Relaxed structures: CoAl5

One point defect at a time was put into strained CoAl5: Al vacancy (next to 8 Al and 4 Co); Co vacancy; Al-on-Co antisite. The perfect cell has 24 atoms. Its lattice was held, and the atoms relaxed.

CoAl5 (P2/m), under +2% of biaxial strain in the (001) plane ({111} on the underlying cubic axes), relaxed in PBE (VASP):
{"group": "P2/m", "cell": {"a": 4.855, "b": 2.895, "c": 6.407, "beta": 90.58}, "sites": [["Al", "1f", 0, 0.5, 0.5], ["Al", "2m", 0.1734, 0, 0.8328], ["Al", "2n", 0.3478, 0.5, 0.1923], ["Co", "1g", 0.5, 0, 0.5]]}

A neutral Al vacancy (next to 8 Al and 4 Co) in CoAl5 (P2/m), under +2% of biaxial strain in the (001) plane ({111} on the underlying cubic axes), 24-atom cell, relaxed in PBE (VASP):
{"group": "C2/m", "cell": {"a": 9.71, "b": 11.58, "c": 7.999, "beta": 126.78}, "sites": [["Al", "2c", 0, 0, 0.5], ["Al", "4h", 0, 0.2406, 0.5], ["Al", "4i", 0.1735, 0.5, 0.1825], ["Al", "4i", 0.2315, 0, 0.2659], ["Al", "8j", 0.0635, 0.3801, 0.8059], ["Al", "8j", 0.0773, 0.1183, 0.8472], ["Al", "8j", 0.1737, 0.2479, 0.1886], ["Co", "8j", 0.2299, 0.129, 0.5067]]}

A neutral Co vacancy in CoAl5 (P2/m), under +2% of biaxial strain in the (001) plane ({111} on the underlying cubic axes), 24-atom cell, relaxed in PBE (VASP):
{"group": "C2/m", "cell": {"a": 9.71, "b": 11.58, "c": 7.999, "beta": 126.78}, "sites": [["Al", "4i", 0.1635, 0.5, 0.1652], ["Al", "4i", 0.1683, 0, 0.1675], ["Al", "8j", 0.0707, 0.3757, 0.7948], ["Al", "8j", 0.0888, 0.1243, 0.816], ["Al", "8j", 0.1711, 0.2455, 0.1648], ["Al", "8j", 0.2323, 0.1281, 0.4987], ["Co", "2c", 0, 0, 0.5], ["Co", "4h", 0, 0.2408, 0.5]]}

A neutral Al-on-Co antisite in CoAl5 (P2/m), under +2% of biaxial strain in the (001) plane ({111} on the underlying cubic axes), 24-atom cell, relaxed in PBE (VASP):
{"group": "C2/m", "cell": {"a": 9.71, "b": 11.58, "c": 7.999, "beta": 126.78}, "sites": [["Al", "2d", 0, 0.5, 0.5], ["Al", "4i", 0.1652, 0, 0.1614], ["Al", "4i", 0.1667, 0.5, 0.1674], ["Al", "8j", 0.0727, 0.3672, 0.8213], ["Al", "8j", 0.0861, 0.1242, 0.8111], ["Al", "8j", 0.1735, 0.2404, 0.1693], ["Al", "8j", 0.2357, 0.1274, 0.5021], ["Co", "2c", 0, 0, 0.5], ["Co", "4h", 0, 0.2546, 0.5]]}
